Relaxed structures: Ti6CrMn5

In Ti6CrMn5, a fraction x of the Mn atoms was replaced by Ir. Every composition used one cell of 12 atoms with 5 of these sites, and the atoms and the lattice relaxed.

Ti6CrMn3Ir2 (Amm2), spin-polarized, relaxed in PBEsol:
{"group": "Amm2", "cell": {"a": 5.995, "b": 4.235, "c": 12.725}, "sites": [["Cr", "2a", 0, 0, 0.4974], ["Ir", "2a", 0, 0, 0.1667], ["Ir", "2b", 0.5, 0, 0.833], ["Mn", "2a", 0, 0, 0.835], ["Mn", "2b", 0.5, 0, 0.1675], ["Mn", "2b", 0.5, 0, 0.5012], ["Ti", "4c", 0.2462, 0, 0.3356], ["Ti", "4c", 0.2522, 0, 0.0003], ["Ti", "4c", 0.2568, 0, 0.6636]]}

Ti6CrMn3Ir2 (Amm2), spin-polarized, relaxed in HSE06:
{"group": "Amm2", "cell": {"a": 6.088, "b": 4.268, "c": 12.923}, "sites": [["Cr", "2a", 0, 0, 0.4993], ["Ir", "2a", 0, 0, 0.1653], ["Ir", "2b", 0.5, 0, 0.8329], ["Mn", "2a", 0, 0, 0.8361], ["Mn", "2b", 0.5, 0, 0.1679], ["Mn", "2b", 0.5, 0, 0.5], ["Ti", "4c", 0.2479, 0, 0.332], ["Ti", "4c", 0.2619, 0, 0.6665], ["Ti", "4c", 0.2621, 0, 0.0007]]}

Ti6CrMn2Ir3 (Cmmm), relaxed in PBEsol:
{"group": "Cmmm", "cell": {"a": 4.246, "b": 12.842, "c": 6.032}, "sites": [["Cr", "2b", 0, 0.5, 0], ["Ir", "2c", 0, 0.5, 0.5], ["Ir", "4i", 0, "1/6", 0], ["Mn", "4j", 0, 0.1674, 0.5], ["Ti", "4k", 0, 0, 0.2482], ["Ti", "8n", 0, 0.3325, 0.2589]]}

Ti6CrMn2Ir3 (Cmmm), relaxed in HSE06:
{"group": "Cmmm", "cell": {"a": 4.264, "b": 12.891, "c": 6.066}, "sites": [["Cr", "2b", 0, 0.5, 0], ["Ir", "2c", 0, 0.5, 0.5], ["Ir", "4i", 0, 0.1675, 0], ["Mn", "4j", 0, 0.1664, 0.5], ["Ti", "4k", 0, 0, 0.2464], ["Ti", "8n", 0, 0.3328, 0.2594]]}

Ti6CrMnIr4 (Amm2), relaxed in PBEsol:
{"group": "Amm2", "cell": {"a": 6.116, "b": 4.277, "c": 12.861}, "sites": [["Cr", "2a", 0, 0, 0.5003], ["Ir", "2a", 0, 0, 0.1669], ["Ir", "2a", 0, 0, 0.8325], ["Ir", "2b", 0.5, 0, 0.1673], ["Ir", "2b", 0.5, 0, 0.5002], ["Mn", "2b", 0.5, 0, 0.8327], ["Ti", "4c", 0.2451, 0, 0.9972], ["Ti", "4c", 0.2493, 0, 0.6662], ["Ti", "4c", 0.2541, 0, 0.3366]]}

Ti6CrMnIr4 (Amm2), relaxed in HSE06:
{"group": "Amm2", "cell": {"a": 6.124, "b": 4.297, "c": 12.927}, "sites": [["Cr", "2a", 0, 0, 0.5002], ["Ir", "2a", 0, 0, 0.1674], ["Ir", "2a", 0, 0, 0.8322], ["Ir", "2b", 0.5, 0, 0.1669], ["Ir", "2b", 0.5, 0, 0.5003], ["Mn", "2b", 0.5, 0, 0.8329], ["Ti", "4c", 0.2437, 0, 0.997], ["Ti", "4c", 0.2491, 0, 0.6659], ["Ti", "4c", 0.2541, 0, 0.3371]]}

Ti6CrIr5 (Cmmm), relaxed in PBEsol:
{"group": "Cmmm", "cell": {"a": 4.231, "b": 12.699, "c": 6.408}, "sites": [["Cr", "2b", 0, 0.5, 0], ["Ir", "2c", 0, 0.5, 0.5], ["Ir", "4i", 0, 0.1672, 0], ["Ir", "4j", 0, 0.1673, 0.5], ["Ti", "4k", 0, 0, 0.2392], ["Ti", "8n", 0, 0.3359, 0.2444]]}

Ti6CrIr5 (Cmmm), relaxed in HSE06:
{"group": "Cmmm", "cell": {"a": 4.231, "b": 12.706, "c": 6.469}, "sites": [["Cr", "2b", 0, 0.5, 0], ["Ir", "2c", 0, 0.5, 0.5], ["Ir", "4i", 0, 0.1677, 0], ["Ir", "4j", 0, 0.1671, 0.5], ["Ti", "4k", 0, 0, 0.2379], ["Ti", "8n", 0, 0.3354, 0.2446]]}
